Hexagonal Ba2LaAg6 from first principles

The starting structure is a calculated one from the Alexandria database (agm005611581).

How was it computed?
The geometry is from r2SCAN (our DFT code, 500 eV cutoff) under symmetry constraints. Values from PBEsol (our DFT code) and the machine-learned potential MACE-MPA-0 follow a separate relaxation.

Computing times, on virtual CPUs of a shared AMD EPYC server
Method | k-points | One run
r2SCAN (our DFT code) | 5×5×8 | 71 s on 1 CPU
r2SCAN (VASP) | 5×5×8 | not given
PBEsol (our DFT code) | 5×5×8 | 49 s on 1 CPU
r2SCAN+SOC (our DFT code) | 5×5×8 | 82 s on 2 CPUs
HSE06 (our DFT code) | 5×5×8 | 63 s on 8 CPUs
HSE12s (our DFT code) | 5×5×8 | 66 s on 8 CPUs
MACE-MPA-0 | n/a | under 1 s on 1 CPU
One run is the wall time to compute the 9-atom cell from scratch, at fixed geometry with those k-points, plus any analysis of its bands, orbitals and charges, which differs between methods.

The density of states is a broadened average over interpolated bands, and can be 20% or more from the value at the Fermi level itself.

Where are the atoms?
{"space_group": "P6/mmm (No. 191)", "abc_angstrom": [8.403, 8.403, 4.09], "angles": [90, 90, 120], "sites": [["Ag", "6k", 0, 0.3286, 0.5], ["Ba", "2c", 0.3333, 0.6667, 0], ["La", "1a", 0, 0, 0]]}

What is known of its stability?
At 0 K, PBEsol finds no imaginary vibration at the zone centre.

What does the calculation predict?
Property | r2SCAN | PBEsol | MACE-MPA-0
Formation energy (eV/atom) | −0.259 | −0.219 | −0.265
Volume per atom (Å³) | 27.78 | 26.36 | 28.57
Bulk modulus (GPa) | n/a | 45 | 34
Density of states at E_F (states/eV per atom) | 0.58 | 0.61 | n/a
Shear modulus (GPa) | n/a | 17 | 14
Debye temperature from elasticity (K) | n/a | 169 | 154
Highest phonon at Γ (cm⁻¹) | n/a | 158 | 139

It has no band gap in r2SCAN. It has none in HSE06 or HSE12s either.